Relaxed structures: W2MoN3

One point defect at a time was put into W2MoN3: N vacancy (next to 3 Mo and 3 W); N vacancy (next to 6 W). The perfect cell has 24 atoms. Its lattice was held, and the atoms relaxed.

A neutral N vacancy (next to 3 Mo and 3 W) in W2MoN3 (P-6m2), 24-atom cell, relaxed in r2SCAN (VASP):
{"group": "P3m1", "cell": {"a": 5.72, "c": 8.669}, "sites": [["Mo", "1c", "2/3", "1/3", 0.001], ["Mo", "3d", 0.1644, 0.3287, 0.9972], ["N", "1a", 0, 0, 0.1635], ["N", "1a", 0, 0, 0.5033], ["N", "3d", 0.0045, 0.5023, 0.8284], ["N", "3d", 0.5013, 0.0025, 0.1733], ["N", "3d", 0.5013, 0.0026, 0.4997], ["W", "1c", "2/3", "1/3", 0.3342], ["W", "1c", "2/3", "1/3", 0.6697], ["W", "3d", 0.1647, 0.3295, 0.6696], ["W", "3d", 0.1672, 0.3344, 0.3324]]}

A neutral N vacancy (next to 3 Mo and 3 W) in W2MoN3 (P-6m2), 24-atom cell, relaxed in PBEsol (VASP):
{"group": "P3m1", "cell": {"a": 5.695, "c": 8.596}, "sites": [["Mo", "1c", "2/3", "1/3", 0.0011], ["Mo", "3d", 0.1657, 0.3314, 0.9983], ["N", "1a", 0, 0, 0.1618], ["N", "1a", 0, 0, 0.504], ["N", "3d", 0.0043, 0.5021, 0.83], ["N", "3d", 0.501, 0.0021, 0.4997], ["N", "3d", 0.5011, 0.0021, 0.1715], ["W", "1c", "2/3", "1/3", 0.3337], ["W", "1c", "2/3", "1/3", 0.6693], ["W", "3d", 0.1652, 0.3304, 0.6695], ["W", "3d", 0.1671, 0.3341, 0.3323]]}

A neutral N vacancy (next to 6 W) in W2MoN3 (P-6m2), 24-atom cell, relaxed in r2SCAN (VASP):
{"group": "P-6m2", "cell": {"a": 5.72, "c": 8.669}, "sites": [["Mo", "1e", "2/3", "1/3", 0], ["Mo", "3j", 0.1708, 0.3416, 0], ["N", "2g", 0, 0, 0.1742], ["N", "3k", 0.0036, 0.5018, 0.5], ["N", "6n", 0.5014, 0.0028, 0.1716], ["W", "2i", "2/3", "1/3", 0.3337], ["W", "6n", 0.1641, 0.3282, 0.3355]]}
